Relaxed structures: Hf3Si3N8

In Hf3Si3N8, every Hf atom was replaced by Ge or Zr. Each began in the structure of Hf3Si3N8, and the atoms and the lattice relaxed within its symmetry.

Ge3Si3N8 (R3), held on the lattice of Hf3Si3N8, relaxed in PBEsol (GPAW):
{"group": "R3", "cell": {"a": 9.161, "c": 6.689}, "sites": [["Ge", "9b", 0.1721, 0.7282, 0.0869], ["N", "3a", 0, 0, 0.444], ["N", "3a", 0, 0, 0.9357], ["N", "9b", 0.1289, 0.3567, 0.8392], ["N", "9b", 0.1396, 0.7803, 0.3697], ["Si", "9b", 0.1689, 0.4523, 0.5776]]}
